Relaxed structures: TeO2

Shear strain was applied to TeO2 between [010] and [100]. The strain is the decrease of the right angle between them, in hundredths of a radian. Only the atoms relaxed in the strained cells.

TeO2 (P212121), +2.25% shear strain between [010] and [100], relaxed in HSE06 (doubtful: two programs disagree under PBEsol):
{"group": "P2_1", "cell": {"a": 4.489, "b": 8.906, "c": 4.938, "beta": 91.29}, "sites": [["O", "2a", 0.0252, 0.46, 0.1437], ["O", "2a", 0.0965, 0.7706, 0.2367], ["O", "2a", 0.414, 0.7296, 0.7424], ["O", "2a", 0.4694, 0.0398, 0.6448], ["Te", "2a", 0.1474, 0.6037, 0.4559], ["Te", "2a", 0.3622, 0.8963, 0.9596]]}

TeO2 (P212121), +2.25% shear strain between [010] and [100], relaxed in PBEsol (doubtful: two programs disagree under PBEsol):
{"group": "P2_1", "cell": {"a": 4.294, "b": 8.565, "c": 4.942, "beta": 91.29}, "sites": [["O", "2a", 0.0257, 0.4599, 0.1394], ["O", "2a", 0.0744, 0.7854, 0.2688], ["O", "2a", 0.4358, 0.7146, 0.7734], ["O", "2a", 0.4689, 0.04, 0.6416], ["Te", "2a", 0.1177, 0.6016, 0.4699], ["Te", "2a", 0.3923, 0.8985, 0.9737]]}

TeO2 (P212121), +2.25% shear strain between [010] and [100], relaxed in r2SCAN (doubtful: two programs disagree under PBEsol):
{"group": "P2_1", "cell": {"a": 4.434, "b": 8.784, "c": 4.883, "beta": 91.29}, "sites": [["O", "2a", 0.0218, 0.4603, 0.1422], ["O", "2a", 0.0844, 0.7755, 0.251], ["O", "2a", 0.4265, 0.7246, 0.7564], ["O", "2a", 0.4729, 0.0395, 0.6432], ["Te", "2a", 0.1361, 0.6025, 0.4661], ["Te", "2a", 0.3735, 0.8976, 0.9696]]}

TeO2 (P212121), +4.5% shear strain between [010] and [100], relaxed in HSE06 (doubtful: two programs disagree under PBEsol):
{"group": "P2_1", "cell": {"a": 4.489, "b": 8.906, "c": 4.939, "beta": 92.58}, "sites": [["O", "2a", 0.023, 0.4599, 0.1431], ["O", "2a", 0.1019, 0.7705, 0.2339], ["O", "2a", 0.4192, 0.7298, 0.7455], ["O", "2a", 0.4662, 0.0397, 0.6452], ["Te", "2a", 0.1524, 0.6037, 0.454], ["Te", "2a", 0.3665, 0.8964, 0.9615]]}

TeO2 (P212121), +4.5% shear strain between [010] and [100], relaxed in PBEsol (doubtful: two programs disagree under PBEsol):
{"group": "P2_1", "cell": {"a": 4.295, "b": 8.565, "c": 4.943, "beta": 92.58}, "sites": [["O", "2a", 0.0233, 0.4598, 0.1382], ["O", "2a", 0.0795, 0.7854, 0.2667], ["O", "2a", 0.441, 0.7148, 0.7759], ["O", "2a", 0.4659, 0.04, 0.6426], ["Te", "2a", 0.1229, 0.6015, 0.4681], ["Te", "2a", 0.3971, 0.8986, 0.9756]]}

TeO2 (P212121), +4.5% shear strain between [010] and [100], relaxed in r2SCAN (doubtful: two programs disagree under PBEsol):
{"group": "P2_1", "cell": {"a": 4.434, "b": 8.784, "c": 4.884, "beta": 92.58}, "sites": [["O", "2a", 0.0193, 0.4603, 0.1416], ["O", "2a", 0.0899, 0.7756, 0.2485], ["O", "2a", 0.4319, 0.7247, 0.7593], ["O", "2a", 0.4702, 0.0393, 0.6436], ["Te", "2a", 0.1409, 0.6026, 0.4644], ["Te", "2a", 0.3782, 0.8976, 0.9714]]}

TeO2 (P212121), +6.75% shear strain between [010] and [100], relaxed in HSE06 (doubtful: two programs disagree under PBEsol):
{"group": "P2_1", "cell": {"a": 4.491, "b": 8.906, "c": 4.94, "beta": 93.87}, "sites": [["O", "2a", 0.0206, 0.4599, 0.1423], ["O", "2a", 0.1074, 0.7705, 0.2315], ["O", "2a", 0.4243, 0.73, 0.7488], ["O", "2a", 0.4631, 0.0394, 0.6454], ["Te", "2a", 0.1573, 0.6036, 0.4523], ["Te", "2a", 0.371, 0.8965, 0.9636]]}

TeO2 (P212121), +6.75% shear strain between [010] and [100], relaxed in PBEsol (doubtful: two programs disagree under PBEsol):
{"group": "P2_1", "cell": {"a": 4.296, "b": 8.565, "c": 4.944, "beta": 93.87}, "sites": [["O", "2a", 0.0211, 0.4596, 0.1369], ["O", "2a", 0.0846, 0.7853, 0.2649], ["O", "2a", 0.446, 0.7149, 0.7787], ["O", "2a", 0.4627, 0.04, 0.6437], ["Te", "2a", 0.1282, 0.6014, 0.4663], ["Te", "2a", 0.4018, 0.8987, 0.9775]]}

TeO2 (P212121), +6.75% shear strain between [010] and [100], relaxed in r2SCAN (doubtful: two programs disagree under PBEsol):
{"group": "P2_1", "cell": {"a": 4.436, "b": 8.784, "c": 4.886, "beta": 93.87}, "sites": [["O", "2a", 0.0167, 0.4603, 0.1409], ["O", "2a", 0.0954, 0.7756, 0.246], ["O", "2a", 0.4374, 0.7248, 0.7624], ["O", "2a", 0.4674, 0.039, 0.6439], ["Te", "2a", 0.1458, 0.6026, 0.4628], ["Te", "2a", 0.383, 0.8977, 0.9731]]}
